Relaxed structures: Au3Sn3Bi

Films of Au3Sn3Bi were cut with (0001) or (10-11) faces. Each has the bulk's composition, and bare surfaces. Indices refer to the conventional cell of the ordered crystal (R-3). The in-plane lattice was held at the bulk's, and all atoms relaxed.

Au3Sn3Bi (R-3), relaxed in PBEsol:
{"group": "R-3", "cell": {"a": 8.306, "c": 17.929}, "sites": [["Au", "18f", 0.0026, 0.3548, 0.4204], ["Bi", "6c", 0, 0, 0.1672], ["Sn", "18f", 0.0039, 0.3041, 0.5974]]}

Au3Sn3Bi (R-3), relaxed in r2SCAN+SOC:
{"group": "R-3", "cell": {"a": 8.118, "c": 19.61}, "sites": [["Au", "18f", 0.0079, 0.3626, 0.4134], ["Bi", "6c", 0, 0, 0.167], ["Sn", "18f", 0.0082, 0.3055, 0.6039]]}

The (0001) surface of Au3Sn3Bi (R-3), 12.1 Å film, relaxed in r2SCAN:
28
Lattice="8.2412 0 0 -4.1206 7.137 0 0 0 22.677" pbc="T T F"
Au 2.611 0.212 6.57
Au 6.752 2.156 6.57
Sn 1.208 2.678 6.636
Sn -2.405 4.752 6.636
Au 2.998 4.77 6.57
Sn 1.197 6.844 6.636
Bi 0 0 8.144
Bi 4.121 2.379 8.11
Au 5.512 0.015 9.545
Au 1.378 2.356 9.545
Au 5.472 4.766 9.545
Sn -1.322 2.5 10.304
Sn 2.617 4.742 10.304
Sn -1.295 7.032 10.304
Sn 5.624 0.016 12.373
Sn 1.322 2.258 12.373
Sn 5.415 4.863 12.373
Au -1.378 2.402 13.132
Au 2.729 4.743 13.132
Au -1.351 7.129 13.132
Bi 0 4.758 14.533
Bi 4.121 2.379 14.567
Sn 2.405 0.006 16.041
Sn 7.033 2.08 16.041
Sn 2.923 5.051 16.041
Au 1.489 2.602 16.107
Au -2.611 4.546 16.107
Au 1.122 7.125 16.107

The (0001) surface of Au3Sn3Bi (R-3), 12.1 Å film, relaxed in PBEsol:
28
Lattice="8.3064 0 0 -4.1532 7.1935 0 0 0 22.677" pbc="T T F"
Sn 1.265 2.62 6.738
Sn -2.517 4.788 6.738
Sn 1.252 6.98 6.738
Au 2.688 0.117 7.022
Au 6.861 2.27 7.022
Au 2.91 4.807 7.022
Bi 0 0 8.392
Bi 4.153 2.398 8.351
Au 5.595 0.083 9.711
Au 1.427 2.306 9.711
Au 5.437 4.804 9.711
Sn -1.29 2.591 10.158
Sn 2.554 4.781 10.158
Sn -1.264 7.015 10.158
Sn 5.752 0.015 12.519
Sn 1.29 2.205 12.519
Sn 5.418 4.974 12.519
Au -1.427 2.489 12.965
Au 2.711 4.713 12.965
Au -1.284 7.185 12.965
Bi 4.153 2.398 14.326
Bi 0 4.796 14.285
Au 1.445 2.526 15.655
Au -2.688 4.679 15.655
Au 1.243 7.182 15.655
Sn 2.517 0.008 15.939
Sn 7.041 2.176 15.939
Sn 2.901 5.009 15.939

The (0001) surface of Au3Sn3Bi (R-3), 12.1 Å film, relaxed in r2SCAN+SOC:
28
Lattice="8.1154 0 0 -4.0577 7.0281 0 0 0 22.677" pbc="T T F"
Au 2.562 0.244 6.391
Au 6.623 2.097 6.391
Au 2.988 4.687 6.391
Sn 1.161 2.671 6.612
Sn -2.325 4.687 6.612
Sn 1.164 6.698 6.612
Bi 0 0 8.118
Bi 4.058 2.343 8.097
Au 5.438 0.015 9.513
Au 1.352 2.311 9.513
Au 5.383 4.702 9.513
Sn -1.307 2.474 10.332
Sn 2.568 4.659 10.332
Sn -1.262 6.923 10.332
Sn 5.547 0.026 12.345
Sn 1.307 2.211 12.345
Sn 5.319 4.791 12.345
Au -1.352 2.374 13.164
Au 2.677 4.67 13.164
Au -1.326 7.012 13.164
Bi 4.058 2.343 14.58
Bi 0 4.685 14.559
Sn -1.161 2.015 16.065
Sn 2.893 5.015 16.065
Sn -1.732 7.026 16.065
Au 1.492 2.588 16.286
Au -2.562 4.442 16.286
Au 1.07 7.026 16.286
